Relaxed structures: SrTiO3

One point defect at a time was put into SrTiO3: O vacancy; Sr vacancy; Ti-on-Sr antisite. The perfect cell has 40 atoms. Its lattice was held, and the atoms relaxed.

A neutral Sr vacancy in SrTiO3 (Pm-3m), 40-atom cell, spin-polarized, relaxed in PBE (Quantum ESPRESSO):
{"group": "Pm-3m", "cell": {"a": 7.867}, "sites": [["O", "12i", 0, 0.2569, 0.2569], ["O", "12j", 0.251, 0.251, 0.5], ["Sr", "1b", 0.5, 0.5, 0.5], ["Sr", "3c", 0, 0.5, 0.5], ["Sr", "3d", 0, 0, 0.5], ["Ti", "8g", 0.2467, 0.2467, 0.2467]]}
